Relaxed structures: Zr2Rh2BiSb

A uniaxial stress strained Zr2Rh2BiSb along [0001]. Positive strain is tensile. Indices refer to the conventional cell of the ordered crystal (R3m). On the cubic axes of the simpler crystal in which Sb and Bi aren't told apart, [0001] is of the type <111>. The atoms and the rest of the lattice relaxed, so that the only stress is the imposed one.

Zr2Rh2BiSb (R3m), +0.5% uniaxial strain along [0001], relaxed in PBE (VASP):
{"group": "R3m", "cell": {"a": 4.503, "c": 22.266}, "sites": [["Bi", "3a", 0, 0, 0.2494], ["Rh", "3a", 0, 0, 0.123], ["Rh", "3a", 0, 0, 0.6276], ["Sb", "3a", 0, 0, 0.7499], ["Zr", "3a", 0, 0, 0.0014], ["Zr", "3a", 0, 0, 0.4987]]}

Zr2Rh2BiSb (R3m), +1% uniaxial strain along [0001], relaxed in PBE (VASP):
{"group": "R3m", "cell": {"a": 4.497, "c": 22.377}, "sites": [["Bi", "3a", 0, 0, 0.7508], ["Rh", "3a", 0, 0, 0.3722], ["Rh", "3a", 0, 0, 0.877], ["Sb", "3a", 0, 0, 0.2502], ["Zr", "3a", 0, 0, 0.5013], ["Zr", "3a", 0, 0, 0.9985]]}

Zr2Rh2BiSb (R3m), +1.5% uniaxial strain along [0001], relaxed in PBE (VASP):
{"group": "R3m", "cell": {"a": 4.49, "c": 22.488}, "sites": [["Bi", "3a", 0, 0, 0.751], ["Rh", "3a", 0, 0, 0.3721], ["Rh", "3a", 0, 0, 0.8769], ["Sb", "3a", 0, 0, 0.2504], ["Zr", "3a", 0, 0, 0.5013], ["Zr", "3a", 0, 0, 0.9983]]}

Zr2Rh2BiSb (R3m), +1.5% uniaxial strain along [0001], other dimensions held, relaxed in PBE (VASP):
{"group": "R3m", "cell": {"a": 4.51, "c": 22.488}, "sites": [["Bi", "3a", 0, 0, 0.2492], ["Rh", "3a", 0, 0, 0.123], ["Rh", "3a", 0, 0, 0.6279], ["Sb", "3a", 0, 0, 0.7497], ["Zr", "3a", 0, 0, 0.0016], ["Zr", "3a", 0, 0, 0.4986]]}
